Relaxed structures: In6TeSe3S2

In a sheet of In6TeSe3S2, one S atom in 6 was replaced by P, I or Bi. All runs used one cell of 36 atoms, in which the atoms and the in-plane lattice relaxed.

P substituting for S in a sheet of In6TeSe3S2, 1 in 6, spin-polarized, relaxed in PBEsol:
36
Lattice="10.4282 6.0207 0 -10.4282 6.0207 0 0 0 18.5746" pbc="T T F"
Te 0.005 0.008 6.527
Te -3.472 6.012 6.527
Te 3.466 6.021 6.527
Se -3.473 2.01 6.738
Se 3.472 2.008 6.738
Se -6.952 4.014 6.728
Se 6.952 4.014 6.692
Se 0.002 8.024 6.738
Se 0 4.014 6.882
In -4.669 3.964 8.03
In -8.051 6.016 8.03
In 5.853 6.009 8.004
In -4.654 8.085 8.004
In 2.291 8.082 8.03
In -1.198 9.989 8.004
In -1.21 2.012 8.079
In 2.339 3.967 8.079
In -1.129 6.063 8.079
In -4.659 3.977 10.805
In -8.067 6.018 10.805
In 5.838 6.008 10.773
In -4.646 8.072 10.773
In 2.298 8.067 10.805
In -1.192 10.003 10.773
In -1.19 2.034 10.883
In 2.309 3.973 10.883
In -1.119 6.034 10.883
S -6.952 4.014 11.911
P 0 4.014 11.88
S 6.952 4.014 11.898
S -6.914 8.005 11.905
S 6.913 8.006 11.905
S 0.001 8.072 11.905
Se -3.513 6.04 12.037
Se 3.511 6.043 12.037
Se 0.002 12 12.037

I substituting for S in a sheet of In6TeSe3S2, 1 in 6, relaxed in PBEsol:
36
Lattice="10.5014 6.063 0 -10.5014 6.063 0 0 0 18.5746" pbc="T T F"
Te -3.528 6.057 6.534
Te 3.508 6.09 6.534
Te 0.019 12.106 6.534
Se 7.001 4.042 6.739
Se -6.987 8.06 6.727
Se 0.014 8.108 6.727
Se 6.973 8.084 6.727
Se -7.001 4.042 6.767
Se 0 4.042 6.763
In -1.217 2.048 7.963
In -4.698 3.985 8.048
In 2.336 3.985 7.963
In -8.103 6.065 8.048
In -1.119 6.093 7.963
In 5.898 6.055 8.033
In -4.693 8.143 8.033
In 2.3 8.14 8.048
In -1.205 10.054 8.033
In -1.347 1.795 10.729
In 2.619 3.999 10.729
In -1.273 6.332 10.729
In -4.704 3.994 10.83
In 5.878 6.048 10.817
In -8.108 6.055 10.83
In -4.677 8.13 10.817
In 2.31 8.14 10.83
In -1.202 10.074 10.817
S -7.001 4.042 11.931
S 7.001 4.042 11.918
S -6.96 8.059 11.946
S 0.001 8.132 11.946
S 6.958 8.061 11.946
Se -3.536 6.072 12.056
Se 3.526 6.089 12.056
Se 0.01 12.091 12.056
I 0 4.042 12.173

Bi substituting for S in a sheet of In6TeSe3S2, 1 in 6, spin-polarized, relaxed in PBEsol:
36
Lattice="10.5151 6.0709 0 -10.5151 6.0709 0 0 0 18.5746" pbc="T T F"
Te 0.006 0.021 6.542
Te -3.49 6.055 6.542
Te 3.484 6.066 6.542
Se 7.01 4.047 6.63
Se -3.494 2.032 6.74
Se 3.492 2.029 6.74
Se -7.01 4.047 6.702
Se 0.002 8.081 6.74
Se 0 4.047 6.973
In -4.72 3.991 8.007
In 5.915 6.045 7.956
In -8.106 6.059 8.007
In -4.688 8.171 7.956
In 2.311 8.163 8.007
In -1.227 10.067 7.956
In -1.235 2.015 8.107
In 2.377 3.994 8.107
In -1.142 6.133 8.107
In 5.893 6.044 10.719
In -4.676 8.153 10.719
In -1.217 10.087 10.719
In -4.711 4.005 10.783
In -8.123 6.059 10.783
In 2.319 8.148 10.783
In -1.238 2.009 10.92
In 2.384 3.995 10.92
In -1.147 6.138 10.92
S 7.01 4.047 11.85
S -7.01 4.047 11.882
S -6.923 8.036 11.861
S 6.916 8.049 11.861
S 0.007 8.199 11.861
Se -3.592 6.111 11.981
Se 3.583 6.126 11.981
Se 0.009 12.047 11.981
Bi 0 4.047 12.45
